Relaxed structures: Bi2O3

Biaxial strain was applied to Bi2O3 in the (010) plane. Positive strain is tensile. The atoms and the rest of the lattice relaxed, so that the only stress is the imposed one.

Bi2O3 (P21/c), -3% biaxial strain in the (010) plane, relaxed in r2SCAN (VASP):
{"group": "P2_1/c", "cell": {"a": 5.704, "b": 8.479, "c": 7.273, "beta": 112.77}, "sites": [["Bi", "4e", 0.0207, 0.1825, 0.8671], ["Bi", "4e", 0.4469, 0.5401, 0.2215], ["O", "4e", 0.2305, 0.5273, 0.4847], ["O", "4e", 0.2563, 0.5416, 0.8725], ["O", "4e", 0.2874, 0.1997, 0.7119]]}

Bi2O3 (P21/c), -3% biaxial strain in the (010) plane, relaxed in PBEsol (VASP):
{"group": "P2_1/c", "cell": {"a": 5.68, "b": 8.356, "c": 7.189, "beta": 112.29}, "sites": [["Bi", "4e", 0.0192, 0.1871, 0.8708], ["Bi", "4e", 0.4489, 0.5419, 0.223], ["O", "4e", 0.2281, 0.5301, 0.4811], ["O", "4e", 0.2538, 0.5439, 0.8745], ["O", "4e", 0.2896, 0.2065, 0.7124]]}

Bi2O3 (P21/c), -1.5% biaxial strain in the (010) plane, relaxed in r2SCAN (VASP):
{"group": "P2_1/c", "cell": {"a": 5.792, "b": 8.321, "c": 7.385, "beta": 112.77}, "sites": [["Bi", "4e", 0.0223, 0.1837, 0.8657], ["Bi", "4e", 0.4534, 0.5412, 0.2225], ["O", "4e", 0.2306, 0.5288, 0.4868], ["O", "4e", 0.2612, 0.5459, 0.8736], ["O", "4e", 0.2825, 0.2002, 0.7101]]}

Bi2O3 (P21/c), -1.5% biaxial strain in the (010) plane, relaxed in PBEsol (VASP):
{"group": "P2_1/c", "cell": {"a": 5.768, "b": 8.214, "c": 7.3, "beta": 112.29}, "sites": [["Bi", "4e", 0.0203, 0.1877, 0.8693], ["Bi", "4e", 0.4543, 0.5428, 0.2237], ["O", "4e", 0.2286, 0.5315, 0.4833], ["O", "4e", 0.2597, 0.5482, 0.8758], ["O", "4e", 0.2834, 0.2061, 0.7099]]}

Bi2O3 (P21/c), +1.5% biaxial strain in the (010) plane, relaxed in r2SCAN (VASP):
{"group": "P2_1/c", "cell": {"a": 5.969, "b": 8.053, "c": 7.61, "beta": 112.77}, "sites": [["Bi", "4e", 0.0248, 0.1846, 0.8625], ["Bi", "4e", 0.4659, 0.5447, 0.2241], ["O", "4e", 0.2312, 0.5305, 0.493], ["O", "4e", 0.268, 0.5515, 0.8739], ["O", "4e", 0.2732, 0.1977, 0.7073]]}

Bi2O3 (P21/c), +1.5% biaxial strain in the (010) plane, relaxed in PBEsol (VASP):
{"group": "P2_1/c", "cell": {"a": 5.944, "b": 7.953, "c": 7.522, "beta": 112.29}, "sites": [["Bi", "4e", 0.0224, 0.1881, 0.8665], ["Bi", "4e", 0.465, 0.5461, 0.2242], ["O", "4e", 0.2297, 0.5336, 0.4901], ["O", "4e", 0.2681, 0.554, 0.8767], ["O", "4e", 0.2721, 0.2026, 0.7054]]}

Bi2O3 (P21/c), +3% biaxial strain in the (010) plane, relaxed in r2SCAN (VASP):
{"group": "P2_1/c", "cell": {"a": 6.057, "b": 7.937, "c": 7.722, "beta": 112.77}, "sites": [["Bi", "4e", 0.0259, 0.1848, 0.8608], ["Bi", "4e", 0.4727, 0.5469, 0.2251], ["O", "4e", 0.2312, 0.5307, 0.4967], ["O", "4e", 0.2696, 0.1954, 0.707], ["O", "4e", 0.2699, 0.5536, 0.8733]]}

Bi2O3 (P21/c), +3% biaxial strain in the (010) plane, relaxed in PBEsol (VASP):
{"group": "P2_1/c", "cell": {"a": 6.032, "b": 7.831, "c": 7.633, "beta": 112.29}, "sites": [["Bi", "4e", 0.0233, 0.1882, 0.8654], ["Bi", "4e", 0.4707, 0.5485, 0.2242], ["O", "4e", 0.2299, 0.5342, 0.4945], ["O", "4e", 0.2673, 0.1997, 0.7041], ["O", "4e", 0.271, 0.556, 0.8766]]}

Bi2O3 (P21/c), +3% biaxial strain in the (010) plane, other dimensions held, relaxed in r2SCAN (VASP):
{"group": "P2_1/c", "cell": {"a": 6.057, "b": 8.181, "c": 7.722, "beta": 112.77}, "sites": [["Bi", "4e", 0.0269, 0.1798, 0.8595], ["Bi", "4e", 0.4699, 0.5417, 0.2247], ["O", "4e", 0.2314, 0.5284, 0.4963], ["O", "4e", 0.269, 0.5523, 0.8725], ["O", "4e", 0.2727, 0.1922, 0.7085]]}

Bi2O3 (P21/c), +3% biaxial strain in the (010) plane, other dimensions held, relaxed in PBEsol (VASP):
{"group": "P2_1/c", "cell": {"a": 6.032, "b": 8.081, "c": 7.633, "beta": 112.29}, "sites": [["Bi", "4e", 0.0248, 0.1832, 0.8641], ["Bi", "4e", 0.4686, 0.5428, 0.2241], ["O", "4e", 0.2299, 0.5316, 0.4938], ["O", "4e", 0.2698, 0.5552, 0.8757], ["O", "4e", 0.2718, 0.1983, 0.7065]]}
